CoPd2Al3 (P4/mmm)

The starting structure is a calculated one from the Alexandria database (agm005789615).

How was it computed?
We optimised the atoms and lattice with plane-wave PBEsol in our DFT code, keeping the symmetry. We then ran the hybrid HSE06 (our DFT code) on the result. For comparison we relaxed it with the machine-learned potential PET-OMat-S.

Computing times, on virtual CPUs of a shared AMD EPYC server
Method | k-points | One run
PBEsol (our DFT code) | 14×14×4 | 51 s on 1 CPU
r2SCAN (VASP) | 14×14×4 | not given
HSE06 (our DFT code) | 13×13×4 | 62 s on 8 CPUs
PET-OMat-S | n/a | under 1 s on 1 CPU
PBEsol+DMFT (w2dynamics) | 12×12×4 | not given
One run is the wall time to compute the 6-atom cell from scratch, at fixed geometry with those k-points, plus any analysis of its bands, orbitals and charges, which differs between methods. DMFT's k-points and times are for primitive cells, which can have fewer atoms, and one run covers its bands and all the iterations of its loop.

HSE06 tends to make a metal's bands too wide and its moments too large, so a GGA is often nearer to measurement. The density of states is a broadened average over interpolated bands, and can be 20% or more from the value at the Fermi level itself. Bulk CoPd2Al3 was computed with parallel spins. At its relaxed geometry under PBEsol, one antiparallel start ends within 15 meV per magnetic atom, so the true order is left open.

Where are the atoms?
data_CoPd2Al3
_symmetry_space_group_name_H-M 'P4/mmm'
_symmetry_Int_Tables_number 123
_cell_length_a 2.903
_cell_length_b 2.903
_cell_length_c 9.371
_cell_angle_alpha 90
_cell_angle_beta 90
_cell_angle_gamma 90
loop_
_atom_site_label
_atom_site_fract_x
_atom_site_fract_y
_atom_site_fract_z
Al1 0.5 0.5 0.5
Al2 0.5 0.5 0.1469
Co1 0 0 0
Pd1 0 0 0.3223

What does the calculation predict?
Formation energy (eV/atom): PBEsol gives −0.783, PET-OMat-S gives −0.763
Spin moment per atom (μB): PBEsol gives 0.06, HSE06 gives 0.22
Volume per atom (Å³): PBEsol gives 13.16, PET-OMat-S gives 13.60
Bulk modulus (GPa): PBEsol gives 176, PET-OMat-S gives 153
Density of states at E_F (states/eV per atom): PBEsol gives 0.40, HSE06 gives 0.30
Shear modulus (GPa): PBEsol gives 72, PET-OMat-S gives 56

It has no band gap in PBEsol. It has none in HSE06 either. The force field EAM has no result, as it relaxes the parent to another structure. Dynamical mean-field theory (PBEsol+DMFT in w2dynamics; U = 7.3 eV and J = 0.88 eV on Co d) describes the paramagnet at 600 K. Such results depend on U and J. The paramagnet is a Fermi liquid. It has a mass enhancement of 1.5 and no large unscreened d moment.

What is known of its stability?
At 0 K, PBEsol finds no imaginary vibration at the zone centre.